Orthorhombic InB2Sb2As from first principles

InB2Sb2As was derived from InAl2P2As (Imm2; itself made from AlP by substitution) by replacing P by Sb, then replacing Al by B.

Structure relaxed by PBEsol in the program VASP. Also run on that structure: the hybrid HSE06 (VASP). Relaxed separately: the machine-learned potential PET-OMat-S.

Computing times, on virtual CPUs of a shared server
Method | k-points | One run
PBEsol (VASP) | 6×6×6 | 74 s on 1 CPU
HSE06 (VASP) | 3×3×3 | 2.5 min on 2 CPUs
PET-OMat-S | n/a | under 1 s on 1 CPU
One run is the wall time to compute the 6-atom cell from scratch, at fixed geometry with those k-points, plus any analysis of its bands, orbitals and charges, which differs between methods.

The HSE06 k-mesh misses a band edge, which was reached by a step of 0.23 eV along the PBEsol bands. The hardness isn't simulated, but is estimated as 0.151 times the shear modulus, by Teter's empirical rule. In tests on known covalent crystals, that was typically within 20% of the measured hardness, and at times 50% off. It leaves out the hardening of real samples by alloying, dopants and other defects.

{"space_group": "Imm2 (No. 44)", "abc_angstrom": [3.85, 11.474, 5.637], "angles": [90, 90, 90], "sites": [["B", "4d", 0, 0.1634, 0.9887], ["Sb", "4d", 0, 0.311, 0.7136], ["As", "2a", 0, 0, 0.8249], ["In", "2b", 0, 0.5, 0.0206]]}

At 0 K, PBEsol finds no imaginary vibration at the zone centre. In PBEsol it is unstable against its elements.

Band gap (eV): PBEsol gives 0.06, HSE06 gives 0.74
Formation energy (eV/atom): PBEsol gives 0.266, PET-OMat-S gives 0.264
Volume per atom (Å³): PBEsol gives 20.75, PET-OMat-S gives 21.42
Bulk modulus (GPa): PBEsol gives 84, PET-OMat-S gives 75
Vickers hardness estimate (GPa): PBEsol gives 8.3, PET-OMat-S gives 7.2
Shear modulus (GPa): PBEsol gives 55, PET-OMat-S gives 47